Relaxed structures: Ca2CuZn4Ge3

Superlattices of Ca2CuZn4Ge3 and Ba2CuZn4Ge3 were built with (001) interfaces. Each has n planes of Ca and then n of Ba, and n was varied. Indices refer to the conventional cell of the ordered crystal (P-4m2). Each stands free: its atoms and lattice relaxed, so the two kinds of layer share one in-plane lattice. The two pure crystals are given unstrained, in the same structure.

Ca2CuZn4Ge3 (P-4m2), relaxed in PBEsol (GPAW):
{"group": "P-4m2", "cell": {"a": 4.1, "c": 10.685}, "sites": [["Ca", "2g", 0, 0.5, 0.2475], ["Cu", "1a", 0, 0, 0], ["Ge", "1b", 0.5, 0.5, 0], ["Ge", "2g", 0, 0.5, 0.641], ["Zn", "1c", 0.5, 0.5, 0.5], ["Zn", "1d", 0, 0, 0.5], ["Zn", "2g", 0, 0.5, 0.8685]]}

Ca2CuZn4Ge3 (P-4m2), relaxed in LDA (our DFT code):
{"group": "P-4m2", "cell": {"a": 4.036, "c": 10.53}, "sites": [["Ca", "2g", 0, 0.5, 0.2479], ["Cu", "1a", 0, 0, 0], ["Ge", "1b", 0.5, 0.5, 0], ["Ge", "2g", 0, 0.5, 0.6412], ["Zn", "1c", 0.5, 0.5, 0.5], ["Zn", "1d", 0, 0, 0.5], ["Zn", "2g", 0, 0.5, 0.8684]]}

Ca2CuZn4Ge3 (P-4m2), relaxed in HSE06 (our DFT code):
{"group": "P-4m2", "cell": {"a": 4.162, "c": 10.858}, "sites": [["Ca", "2g", 0, 0.5, 0.2494], ["Cu", "1a", 0, 0, 0], ["Ge", "1b", 0.5, 0.5, 0], ["Ge", "2g", 0, 0.5, 0.6408], ["Zn", "1c", 0.5, 0.5, 0.5], ["Zn", "1d", 0, 0, 0.5], ["Zn", "2g", 0, 0.5, 0.8679]]}

BaCaCuZn4Ge3 (Pmm2), 1 + 1 superlattice, relaxed in PBEsol (GPAW):
{"group": "Pmm2", "cell": {"a": 4.26, "b": 4.262, "c": 10.629}, "sites": [["Ba", "1b", 0, 0.5, 0.2499], ["Ca", "1c", 0.5, 0, 0.7525], ["Cu", "1a", 0, 0, 0.9916], ["Ge", "1b", 0, 0.5, 0.641], ["Ge", "1c", 0.5, 0, 0.3691], ["Ge", "1d", 0.5, 0.5, 0.9924], ["Zn", "1a", 0, 0, 0.5061], ["Zn", "1b", 0, 0.5, 0.8698], ["Zn", "1c", 0.5, 0, 0.1205], ["Zn", "1d", 0.5, 0.5, 0.507]]}

BaCaCuZn4Ge3 (Pmm2), 1 + 1 superlattice, relaxed in LDA (our DFT code):
{"group": "Pmm2", "cell": {"a": 4.2, "b": 4.201, "c": 10.466}, "sites": [["Ba", "1b", 0, 0.5, 0.2498], ["Ca", "1c", 0.5, 0, 0.7522], ["Cu", "1a", 0, 0, 0.991], ["Ge", "1b", 0, 0.5, 0.6414], ["Ge", "1c", 0.5, 0, 0.3694], ["Ge", "1d", 0.5, 0.5, 0.9923], ["Zn", "1a", 0, 0, 0.5064], ["Zn", "1b", 0, 0.5, 0.8701], ["Zn", "1c", 0.5, 0, 0.12], ["Zn", "1d", 0.5, 0.5, 0.5073]]}

BaCaCuZn4Ge3 (Pmm2), 1 + 1 superlattice, relaxed in HSE06 (our DFT code):
{"group": "Pmm2", "cell": {"a": 4.312, "b": 4.316, "c": 10.854}, "sites": [["Ba", "1b", 0, 0.5, 0.2515], ["Ca", "1c", 0.5, 0, 0.7511], ["Cu", "1a", 0, 0, 0.9919], ["Ge", "1b", 0, 0.5, 0.6417], ["Ge", "1c", 0.5, 0, 0.3686], ["Ge", "1d", 0.5, 0.5, 0.9929], ["Zn", "1a", 0, 0, 0.5056], ["Zn", "1b", 0, 0.5, 0.8687], ["Zn", "1c", 0.5, 0, 0.1217], ["Zn", "1d", 0.5, 0.5, 0.5063]]}

BaCaCuZn4Ge3 (P-4m2), 2 + 2 superlattice, relaxed in PBEsol (GPAW):
{"group": "P-4m2", "cell": {"a": 4.253, "c": 21.342}, "sites": [["Ba", "2g", 0, 0.5, 0.8713], ["Ca", "2g", 0, 0.5, 0.3773], ["Cu", "2e", 0, 0, 0.2579], ["Ge", "2f", 0.5, 0.5, 0.2567], ["Ge", "2g", 0, 0.5, 0.0682], ["Ge", "2g", 0, 0.5, 0.5678], ["Zn", "1a", 0, 0, 0], ["Zn", "1b", 0.5, 0.5, 0], ["Zn", "1c", 0.5, 0.5, 0.5], ["Zn", "1d", 0, 0, 0.5], ["Zn", "2g", 0, 0.5, 0.1928], ["Zn", "2g", 0, 0.5, 0.6817]]}

BaCaCuZn4Ge3 (P-4m2), 2 + 2 superlattice, relaxed in HSE06 (our DFT code):
{"group": "P-4m2", "cell": {"a": 4.307, "c": 21.773}, "sites": [["Ba", "2g", 0, 0.5, 0.8725], ["Ca", "2g", 0, 0.5, 0.377], ["Cu", "2e", 0, 0, 0.2579], ["Ge", "2f", 0.5, 0.5, 0.2561], ["Ge", "2g", 0, 0.5, 0.0684], ["Ge", "2g", 0, 0.5, 0.5683], ["Zn", "1a", 0, 0, 0], ["Zn", "1b", 0.5, 0.5, 0], ["Zn", "1c", 0.5, 0.5, 0.5], ["Zn", "1d", 0, 0, 0.5], ["Zn", "2g", 0, 0.5, 0.192], ["Zn", "2g", 0, 0.5, 0.6815]]}

Ba2CuZn4Ge3 (P-4m2), relaxed in PBEsol (GPAW):
{"group": "P-4m2", "cell": {"a": 4.433, "c": 10.434}, "sites": [["Ba", "2g", 0, 0.5, 0.2487], ["Cu", "1a", 0, 0, 0], ["Ge", "1b", 0.5, 0.5, 0], ["Ge", "2g", 0, 0.5, 0.6329], ["Zn", "1c", 0.5, 0.5, 0.5], ["Zn", "1d", 0, 0, 0.5], ["Zn", "2g", 0, 0.5, 0.8802]]}

Ba2CuZn4Ge3 (P-4m2), relaxed in LDA (our DFT code):
{"group": "P-4m2", "cell": {"a": 4.382, "c": 10.23}, "sites": [["Ba", "2g", 0, 0.5, 0.2478], ["Cu", "1a", 0, 0, 0], ["Ge", "1b", 0.5, 0.5, 0], ["Ge", "2g", 0, 0.5, 0.6329], ["Zn", "1c", 0.5, 0.5, 0.5], ["Zn", "1d", 0, 0, 0.5], ["Zn", "2g", 0, 0.5, 0.881]]}

Ba2CuZn4Ge3 (P-4m2), relaxed in HSE06 (our DFT code):
{"group": "P-4m2", "cell": {"a": 4.511, "c": 10.568}, "sites": [["Ba", "2g", 0, 0.5, 0.2493], ["Cu", "1a", 0, 0, 0], ["Ge", "1b", 0.5, 0.5, 0], ["Ge", "2g", 0, 0.5, 0.6338], ["Zn", "1c", 0.5, 0.5, 0.5], ["Zn", "1d", 0, 0, 0.5], ["Zn", "2g", 0, 0.5, 0.8799]]}
